Lu6AlInPN (F-43m)

Lu6AlInPN was built from Lu3InN (Pm-3m) by replacing 50% of the In by Al in an ordered pattern, then replacing 50% of the N by P in an ordered pattern.

We optimised the atoms and lattice with plane-wave PBEsol, keeping the symmetry. For comparison we relaxed it with the machine-learned potential MACE-MPA-0 and r2SCAN.

Computing times, on virtual CPUs of a shared Intel Xeon (Granite Rapids) server
Method | k-points | One run
PBEsol | 6×6×6 | 1.9 min on 1 CPU
r2SCAN | 6×6×6 | 51 s on 1 CPU
MACE-MPA-0 | n/a | under 1 s on 1 CPU
One run is the wall time to compute the 10-atom cell from scratch, at fixed geometry with those k-points, plus any analysis of its bands, orbitals and charges, which differs between methods.

The density of states is a broadened average over interpolated bands, and can be 20% or more from the value at the Fermi level itself. The formation energy's elemental references include orthorhombic P.

The crystal is cubic (F-43m). Its primitive cell in JSON:
{"lattice_angstrom": [[0.0, 4.8048, 4.8048], [4.8048, 0.0, 4.8048], [4.8048, 4.8048, 0.0]], "species": ["P", "N", "Al", "In", "Lu", "Lu", "Lu", "Lu", "Lu", "Lu"], "fractional": [[0.25, 0.25, 0.25], [0.75, 0.75, 0.75], [0.0, 0.0, 0.0], [0.5, 0.5, 0.5], [0.9875, 0.9875, 0.5125], [0.5125, 0.5125, 0.9875], [0.5125, 0.9875, 0.9875], [0.9875, 0.5125, 0.5125], [0.9875, 0.5125, 0.9875], [0.5125, 0.9875, 0.5125]]}

Property | PBEsol | MACE-MPA-0 | r2SCAN
Formation energy (eV/atom) | −0.813 | −0.796 | −0.905
Volume per atom (Å³) | 22.18 | 23.42 | 22.72
Bulk modulus (GPa) | 86 | 90 | 86
Density of states within 0.4 eV of E_F (states/eV per atom) | 0.39 | n/a | 0.39

It has no band gap in PBEsol, and the states at the Fermi level are mainly Lu d.

At 0 K, PBEsol finds no imaginary vibration at the zone centre, though MACE-MPA-0 finds it unstable, with imaginary vibration at the zone centre (down to 26i cm⁻¹).